Relaxed structures: Hf6Fe5Ni

Films of Hf6Fe5Ni with (001) faces were cut to different thicknesses. Each has the bulk's composition, and bare surfaces. Indices refer to the conventional cell of the ordered crystal (Immm). On the cubic axes of the simpler crystal in which Fe and Ni aren't told apart, (001) is of the type {110}. The in-plane lattice was held at the bulk's, and all atoms relaxed.

The (001) surface of Hf6Fe5Ni (Immm), 6.6 Å film, spin-polarized, relaxed in PBEsol:
12
Lattice="4.4019 0 0 0 6.1834 0 0 0 17.4301" pbc="T T F"
Hf 0 1.562 6.48
Hf 0 4.622 6.48
Fe 2.201 0 6.694
Fe 2.201 3.092 6.69
Ni 0 0 8.715
Hf 2.201 1.555 8.715
Fe 0 3.092 8.715
Hf 2.201 4.628 8.715
Fe 2.201 0 10.737
Fe 2.201 3.092 10.74
Hf 0 1.562 10.95
Hf 0 4.622 10.95

The (001) surface of Hf6Fe5Ni (Immm), 6.6 Å film, spin-polarized, relaxed in r2SCAN (doubtful):
12
Lattice="4.433 0 0 0 6.2402 0 0 0 17.4301" pbc="T T F"
Hf 0 1.564 6.417
Hf 0 4.676 6.417
Fe 2.216 3.12 6.529
Fe 2.216 0 6.661
Ni 0 0 8.715
Hf 2.216 1.579 8.715
Fe 0 3.12 8.715
Hf 2.216 4.661 8.715
Fe 2.216 0 10.769
Fe 2.216 3.12 10.901
Hf 0 1.564 11.013
Hf 0 4.676 11.013

The (001) surface of Hf6Fe5Ni (Immm), 13.2 Å film, relaxed in PBEsol:
24
Lattice="4.4019 0 0 0 6.1834 0 0 0 24.0318" pbc="T T F"
Hf 0 1.567 6.474
Hf 0 4.617 6.474
Fe 2.201 0 6.742
Fe 2.201 3.092 6.729
Ni 0 0 8.698
Hf 2.201 1.558 8.706
Fe 0 3.092 8.702
Hf 2.201 4.626 8.706
Hf 0 1.551 10.926
Fe 2.201 3.092 10.936
Hf 0 4.632 10.926
Fe 2.201 0 10.964
Fe 0 0 13.096
Hf 2.201 1.54 13.106
Fe 0 3.092 13.068
Hf 2.201 4.643 13.106
Fe 2.201 0 15.33
Hf 0 1.534 15.326
Ni 2.201 3.092 15.334
Hf 0 4.649 15.326
Fe 0 0 17.302
Fe 0 3.092 17.29
Hf 2.201 1.525 17.558
Hf 2.201 4.658 17.558

The (001) surface of Hf6Fe5Ni (Immm), 13.2 Å film, relaxed in r2SCAN:
24
Lattice="4.433 0 0 0 6.2402 0 0 0 24.0318" pbc="T T F"
Hf 0 1.573 6.429
Hf 0 4.668 6.429
Fe 2.216 0 6.698
Fe 2.216 3.12 6.69
Ni 0 0 8.693
Hf 2.216 1.57 8.677
Fe 0 3.12 8.686
Hf 2.216 4.67 8.677
Hf 0 1.567 10.916
Fe 2.216 3.12 10.924
Hf 0 4.674 10.916
Fe 2.216 0 10.955
Fe 0 0 13.107
Hf 2.216 1.554 13.116
Fe 0 3.12 13.077
Hf 2.216 4.687 13.116
Fe 2.216 0 15.346
Ni 2.216 3.12 15.339
Hf 0 1.55 15.355
Hf 0 4.69 15.355
Fe 0 0 17.342
Fe 0 3.12 17.334
Hf 2.216 1.547 17.603
Hf 2.216 4.693 17.603

The (001) surface of Hf6Fe5Ni (Immm), 19.8 Å film, relaxed in PBEsol:
36
Lattice="4.4019 0 0 0 6.1834 0 0 0 30.6334" pbc="T T F"
Hf 0 1.566 6.474
Hf 0 4.618 6.474
Fe 2.201 0 6.74
Fe 2.201 3.092 6.731
Ni 0 0 8.689
Hf 2.201 1.557 8.703
Fe 0 3.092 8.706
Hf 2.201 4.627 8.703
Hf 0 1.551 10.917
Fe 2.201 3.092 10.941
Hf 0 4.633 10.917
Fe 2.201 0 10.969
Fe 0 0 13.131
Hf 2.201 1.541 13.098
Fe 0 3.092 13.105
Hf 2.201 4.642 13.098
Fe 2.201 0 15.317
Hf 0 1.532 15.317
Ni 2.201 3.092 15.317
Hf 0 4.651 15.317
Fe 0 0 17.502
Hf 2.201 1.541 17.536
Fe 0 3.092 17.528
Hf 2.201 4.642 17.536
Fe 2.201 0 19.664
Hf 0 1.551 19.716
Fe 2.201 3.092 19.692
Hf 0 4.633 19.716
Ni 0 0 21.945
Hf 2.201 1.557 21.93
Fe 0 3.092 21.928
Hf 2.201 4.627 21.93
Fe 2.201 0 23.893
Fe 2.201 3.092 23.902
Hf 0 1.566 24.159
Hf 0 4.618 24.159

The (001) surface of Hf6Fe5Ni (Immm), 19.8 Å film, relaxed in r2SCAN:
36
Lattice="4.433 0 0 0 6.2402 0 0 0 30.6334" pbc="T T F"
Hf 0 1.573 6.406
Hf 0 4.667 6.406
Fe 2.216 0 6.676
Fe 2.216 3.12 6.67
Ni 0 0 8.669
Hf 2.216 1.569 8.651
Fe 0 3.12 8.67
Hf 2.216 4.671 8.651
Fe 2.216 0 10.943
Hf 0 1.566 10.884
Fe 2.216 3.12 10.912
Hf 0 4.675 10.884
Fe 0 0 13.121
Hf 2.216 1.557 13.085
Fe 0 3.12 13.092
Hf 2.216 4.684 13.085
Fe 2.216 0 15.317
Hf 0 1.549 15.317
Ni 2.216 3.12 15.317
Hf 0 4.691 15.317
Fe 0 0 17.513
Hf 2.216 1.557 17.548
Fe 0 3.12 17.541
Hf 2.216 4.684 17.548
Fe 2.216 0 19.69
Hf 0 1.566 19.749
Fe 2.216 3.12 19.721
Hf 0 4.675 19.749
Ni 0 0 21.964
Hf 2.216 1.569 21.983
Fe 0 3.12 21.963
Hf 2.216 4.671 21.983
Fe 2.216 0 23.957
Fe 2.216 3.12 23.963
Hf 0 1.573 24.228
Hf 0 4.667 24.228
